Relaxed structures: TiWN2

In TiWN2, every W atom was replaced by Cr, Nb or Mo. Each began in the structure of TiWN2, and the atoms and the lattice relaxed within its symmetry.

TiWN2 (Pmm2), relaxed in PBEsol (VASP):
{"group": "Pmm2", "cell": {"a": 2.774, "b": 2.845, "c": 4.918}, "sites": [["N", "1a", 0, 0, 0.6681], ["N", "1b", 0, 0.5, 0.1681], ["Ti", "1c", 0.5, 0, 0.0016], ["W", "1d", 0.5, 0.5, 0.4956]]}

TiNbN2 (Pmm2), relaxed in PBEsol (VASP):
{"group": "Pmm2", "cell": {"a": 2.768, "b": 2.899, "c": 5.03}, "sites": [["N", "1a", 0, 0, 0.6725], ["N", "1b", 0, 0.5, 0.1622], ["Nb", "1d", 0.5, 0.5, 0.4957], ["Ti", "1c", 0.5, 0, 0.0029]]}

TiMoN2 (Pmm2), relaxed in PBEsol (VASP):
{"group": "Pmm2", "cell": {"a": 2.752, "b": 2.845, "c": 4.91}, "sites": [["Mo", "1d", 0.5, 0.5, 0.4967], ["N", "1a", 0, 0, 0.6698], ["N", "1b", 0, 0.5, 0.1655], ["Ti", "1c", 0.5, 0, 0.0013]]}

TiMoN2 (Pmm2), relaxed in LDA (Quantum ESPRESSO):
{"group": "Pmm2", "cell": {"a": 2.732, "b": 2.826, "c": 4.876}, "sites": [["Mo", "1d", 0.5, 0.5, 0.4968], ["N", "1a", 0, 0, 0.67], ["N", "1b", 0, 0.5, 0.1654], ["Ti", "1c", 0.5, 0, 0.0012]]}

TiCrN2 (Pmm2), held on the lattice of TiWN2, relaxed in PBEsol (VASP):
{"group": "Pmm2", "cell": {"a": 2.773, "b": 2.845, "c": 4.919}, "sites": [["Cr", "1d", 0.5, 0.5, 0.4957], ["N", "1a", 0, 0, 0.6606], ["N", "1b", 0, 0.5, 0.1764], ["Ti", "1c", 0.5, 0, 0.0007]]}
